Computed properties of BaSrF2 (R-3m)

BaSrF2 was modelled from BaCaF2 (R-3m) by replacing Ca by Sr.

Method
r2SCAN: meta-GGA DFT (VASP), gave the structure
PBEsol: plane-wave DFT (VASP), relaxed for itself
PET-MAD-S 1.6: machine-learned potential, relaxed for itself
MS-B86bl: meta-GGA DFT (VASP), relaxed for itself

Computing times, on virtual CPUs of a shared Intel Xeon server
Method | k-points | One run
r2SCAN (VASP) | 10×10×10 | not given
r2SCAN (GPAW) | 10×10×10 | 4.9 min on 8 CPUs
PBEsol (VASP) | 10×10×10 | not given
MS-B86bl (VASP) | 10×10×10 | not given
HSE06 (VASP) | 10×10×10 | not given
PBEsol0 (VASP) | 4×4×4 | not given
PET-MAD-S 1.6 | n/a | under 1 s on 1 CPU
One run is the wall time to compute the 4-atom cell from scratch, at fixed geometry with those k-points, plus any analysis of its bands, orbitals and charges, which differs between methods. HSE06 (VASP) takes its exact exchange from every second k-point along each axis. Semilocal runs correct the energies, forces and stresses of PBEsol0 (VASP) for a coarse k-mesh, and a single run's time leaves them out.

MS-B86bl is a meta-GGA “made simple”, meant for molecules on metals.

Structure
The crystal is trigonal (R-3m). Its primitive cell in extended XYZ format, in Å:
4
Lattice="2.221 3.8469 0 -2.221 3.8469 0 0 -2.5646 6.6349" pbc="T T T"
F 0 2.565 0.878
F 0 2.565 5.757
Sr 0 2.565 3.317
Ba 0 0 0

Ba has 6 F at 2.71 Å.

Properties
Property | Method and value
Formation energy (eV/atom) | r2SCAN gives −3.122, PBEsol gives −2.901, PET-MAD-S 1.6 gives −3.125, MS-B86bl gives −2.780
Volume per atom (Å³) | r2SCAN gives 28.34, PBEsol gives 27.43, PET-MAD-S 1.6 gives 28.40, MS-B86bl gives 29.76
Bulk modulus (GPa) | PET-MAD-S 1.6 gives 35
Shear modulus (GPa) | PET-MAD-S 1.6 gives 20
Debye temperature from elasticity (K) | PET-MAD-S 1.6 gives 246
Highest TO phonon at Γ (cm⁻¹) | PET-MAD-S 1.6 gives 282

It has no band gap in r2SCAN. It has none in HSE06 either. Local-orbital LDA in the program SIESTA disagrees on the bulk modulus, giving 55 GPa.

Stability
At 0 K, local-orbital LDA in the program SIESTA finds no imaginary vibration at the zone centre.